Relaxed structures from a DFT study of interstitial C in Ga2O3 (R-3c)

They can include metastable forms and reference structures, such as a clean host or a free molecule. Learned potentials proposed many of the starting structures, and made any amorphous part.

A periodic cell (CGa32O48), relaxed in HSE06:
81
Lattice="-4.9855 -8.6352 0 -9.971 0 0 -4.9855 -2.8784 -8.9624" pbc="T T T"
Ga -7.531 -4.318 -8.682
Ga -14.966 -8.615 -8.631
Ga -9.981 -8.624 -8.636
Ga -12.469 -4.279 -8.61
O -9.038 -10.093 -7.855
O -6.519 -5.72 -7.854
O -14.264 -4.442 -7.909
O -11.671 -2.693 -7.877
O -6.805 -2.739 -7.867
O -13.989 -10.045 -7.821
O -16.715 -8.691 -7.809
O -11.72 -8.749 -7.835
O -14.206 -7.05 -7.819
O -9.235 -7.035 -7.826
O -11.516 -5.732 -7.791
O -9.243 -4.43 -7.822
Ga -5.121 -2.871 -7.134
Ga -12.464 -7.201 -6.986
Ga -7.49 -7.089 -6.994
Ga -9.979 -2.858 -7.004
Ga -12.481 -10.062 -6.404
Ga -17.37 -9.846 -6.4
Ga -9.956 -5.754 -6.391
Ga -14.927 -5.745 -6.403
O -13.127 -3.606 -6.003
O -15.641 -10.176 -5.595
O -10.716 -10.175 -5.65
O -13.218 -8.544 -5.563
O -8.252 -8.329 -5.58
O -15.919 -7.166 -5.582
O -10.938 -7.199 -5.573
O -8.209 -5.809 -5.591
O -5.707 -4.16 -5.64
O -8.442 -2.871 -5.587
O -13.219 -6.04 -5.529
O -10.676 -4.227 -5.517
C -13.387 -2.534 -5.379
Ga -9.96 -8.629 -4.754
Ga -7.432 -4.273 -4.774
Ga -14.956 -8.612 -4.748
Ga -12.332 -4.601 -4.608
Ga -7.488 -7.153 -4.162
Ga -9.961 -2.873 -4.166
Ga -12.475 -7.31 -4.147
Ga -4.923 -2.862 -4.075
O -6.513 -8.629 -3.369
O -11.733 -3.024 -3.372
O -6.679 -2.998 -3.351
O -11.485 -8.672 -3.327
O -14.207 -7.355 -3.314
O -9.211 -7.284 -3.326
O -11.696 -5.739 -3.262
O -6.707 -5.604 -3.347
O -3.969 -4.391 -3.302
O -8.977 -4.298 -3.321
O -9.214 -1.32 -3.326
O -4.256 -1.214 -3.253
Ga -4.993 -5.784 -2.497
Ga -9.94 -5.746 -2.491
Ga -7.484 -1.458 -2.488
Ga -2.496 -1.422 -2.531
Ga -14.964 -8.642 -1.929
Ga -9.98 -8.616 -1.894
Ga -12.495 -4.313 -1.858
Ga -7.474 -4.31 -1.928
O -13.232 -8.766 -1.101
O -8.243 -8.744 -1.087
O -5.765 -7.069 -1.115
O -10.728 -7.046 -1.079
O -13.451 -5.763 -1.062
O -8.463 -5.731 -1.094
O -10.744 -4.431 -1.099
O -5.748 -4.441 -1.092
O -8.23 -2.754 -1.107
O -3.289 -2.738 -1.106
O -10.979 -1.44 -1.139
O -5.985 -1.433 -1.083
Ga -12.472 -7.211 -0.273
Ga -7.502 -7.174 -0.288
Ga -9.977 -2.861 -0.3
Ga -5.028 -2.866 -0.257

A periodic cell (CGa32O48), relaxed in DD-RSH-CAM:
81
Lattice="-4.9855 -8.6352 0 -9.971 0 0 -4.9855 -2.8784 -8.9624" pbc="T T T"
Ga -7.529 -4.317 -8.688
Ga -14.963 -8.615 -8.638
Ga -9.98 -8.624 -8.643
Ga -12.469 -4.282 -8.617
O -9.039 -10.093 -7.855
O -6.521 -5.722 -7.853
O -14.262 -4.445 -7.908
O -11.673 -2.695 -7.875
O -6.803 -2.739 -7.868
O -13.988 -10.046 -7.822
O -16.711 -8.691 -7.807
O -11.719 -8.749 -7.836
O -14.207 -7.051 -7.818
O -9.235 -7.034 -7.825
O -11.515 -5.734 -7.793
O -9.241 -4.43 -7.824
Ga -5.123 -2.874 -7.13
Ga -12.464 -7.203 -6.982
Ga -7.49 -7.089 -6.987
Ga -9.977 -2.859 -7.001
Ga -12.481 -10.059 -6.409
Ga -17.36 -9.841 -6.406
Ga -9.956 -5.752 -6.398
Ga -14.927 -5.746 -6.407
O -13.138 -3.602 -5.992
O -10.718 -10.174 -5.65
O -15.637 -10.175 -5.595
O -13.218 -8.543 -5.563
O -8.249 -8.33 -5.579
O -15.917 -7.165 -5.581
O -10.937 -7.199 -5.576
O -8.21 -5.812 -5.592
O -5.711 -4.163 -5.638
O -8.441 -2.87 -5.587
O -13.214 -6.039 -5.532
O -10.674 -4.227 -5.519
C -13.387 -2.531 -5.373
Ga -9.96 -8.627 -4.75
Ga -7.437 -4.275 -4.77
Ga -14.954 -8.612 -4.742
Ga -12.33 -4.598 -4.611
Ga -12.473 -7.308 -4.155
Ga -7.486 -7.154 -4.168
Ga -9.959 -2.875 -4.172
Ga -4.933 -2.862 -4.071
O -6.512 -8.63 -3.367
O -11.73 -3.024 -3.37
O -11.487 -8.669 -3.326
O -14.206 -7.356 -3.316
O -9.21 -7.284 -3.328
O -11.694 -5.734 -3.27
O -6.708 -5.605 -3.346
O -3.97 -4.391 -3.299
O -8.976 -4.3 -3.322
O -6.683 -2.998 -3.348
O -9.215 -1.32 -3.325
O -4.256 -1.214 -3.252
Ga -4.993 -5.785 -2.492
Ga -9.941 -5.749 -2.487
Ga -7.486 -1.456 -2.48
Ga -2.496 -1.421 -2.524
Ga -14.965 -8.641 -1.935
Ga -9.979 -8.616 -1.902
Ga -12.495 -4.313 -1.865
Ga -7.475 -4.311 -1.932
O -13.233 -8.768 -1.099
O -8.244 -8.745 -1.087
O -5.765 -7.069 -1.116
O -10.731 -7.047 -1.079
O -13.45 -5.763 -1.063
O -8.464 -5.733 -1.095
O -10.743 -4.432 -1.098
O -5.748 -4.441 -1.092
O -8.234 -2.755 -1.108
O -3.288 -2.739 -1.105
O -10.979 -1.438 -1.139
O -5.985 -1.432 -1.084
Ga -12.474 -7.212 -0.267
Ga -7.502 -7.174 -0.283
Ga -9.978 -2.86 -0.293
Ga -5.028 -2.866 -0.252
